Relaxed structures: Se

Hydrostatic pressure was applied to Se. The atoms and the lattice relaxed at each pressure.

Se (C2/c), relaxed in rev-vdW-DF2 (Quantum ESPRESSO):
{"group": "C2/c", "cell": {"a": 13.956, "b": 10.569, "c": 8.71, "beta": 113.18}, "sites": [["Se", "8f", 0.0875, 0.0113, 0.2626], ["Se", "8f", 0.0922, 0.3987, 0.7894], ["Se", "8f", 0.0931, 0.1789, 0.078], ["Se", "8f", 0.1532, 0.4111, 0.4454], ["Se", "8f", 0.2257, 0.31, 0.2717]]}

Se (C2/c), relaxed in r2SCAN+D3(BJ) (VASP) (doubtful: it relaxed to a cell whose proportions differ from the given one's by over 8%):
{"group": "C2/c", "cell": {"a": 14.126, "b": 10.107, "c": 9.286, "beta": 115.28}, "sites": [["Se", "8f", 0.0877, 0.0029, 0.2727], ["Se", "8f", 0.0928, 0.3709, 0.7999], ["Se", "8f", 0.0976, 0.175, 0.1061], ["Se", "8f", 0.1445, 0.4294, 0.4376], ["Se", "8f", 0.2199, 0.3188, 0.2904]]}

Se (C2/c), at 2 GPa, relaxed in rev-vdW-DF2 (Quantum ESPRESSO):
{"group": "C2/c", "cell": {"a": 13.408, "b": 9.815, "c": 8.933, "beta": 117.64}, "sites": [["Se", "8f", 0.0987, 0.0004, 0.8019], ["Se", "8f", 0.1019, 0.3596, 0.8238], ["Se", "8f", 0.1041, 0.1726, 0.1089], ["Se", "8f", 0.1389, 0.4218, 0.4552], ["Se", "8f", 0.2327, 0.3279, 0.307]]}

Se (C2/c), at 2 GPa, relaxed in r2SCAN+D3(BJ) (VASP):
{"group": "C2/c", "cell": {"a": 13.524, "b": 9.828, "c": 9.008, "beta": 117.39}, "sites": [["Se", "8f", 0.0949, 0.0002, 0.7912], ["Se", "8f", 0.0995, 0.3602, 0.8176], ["Se", "8f", 0.1022, 0.1721, 0.1098], ["Se", "8f", 0.138, 0.4268, 0.446], ["Se", "8f", 0.2266, 0.3258, 0.3023]]}

Se (C2/c), at 4 GPa, relaxed in rev-vdW-DF2 (Quantum ESPRESSO):
{"group": "C2/c", "cell": {"a": 13.371, "b": 10.312, "c": 8.016, "beta": 118.6}, "sites": [["Se", "8f", 0.0923, 0.1819, 0.0585], ["Se", "8f", 0.0963, 0.0205, 0.2833], ["Se", "8f", 0.0982, 0.4002, 0.7952], ["Se", "8f", 0.1483, 0.3903, 0.4675], ["Se", "8f", 0.2392, 0.3207, 0.2848]]}

Se (C2/c), at 8 GPa, relaxed in rev-vdW-DF2 (Quantum ESPRESSO):
{"group": "C2/c", "cell": {"a": 12.775, "b": 10.678, "c": 7.407, "beta": 120.29}, "sites": [["Se", "8f", 0.0849, 0.1813, 0.0246], ["Se", "8f", 0.1018, 0.0297, 0.2845], ["Se", "8f", 0.1027, 0.4154, 0.795], ["Se", "8f", 0.1434, 0.3674, 0.4788], ["Se", "8f", 0.244, 0.3179, 0.2701]]}

Se (C2/c), at 8 GPa, relaxed in r2SCAN+D3(BJ) (VASP):
{"group": "C2/c", "cell": {"a": 13.02, "b": 10.467, "c": 7.473, "beta": 118.73}, "sites": [["Se", "8f", 0.0897, 0.1856, 0.0383], ["Se", "8f", 0.0962, 0.0317, 0.2798], ["Se", "8f", 0.0964, 0.4146, 0.783], ["Se", "8f", 0.1481, 0.3811, 0.4643], ["Se", "8f", 0.2424, 0.3185, 0.271]]}
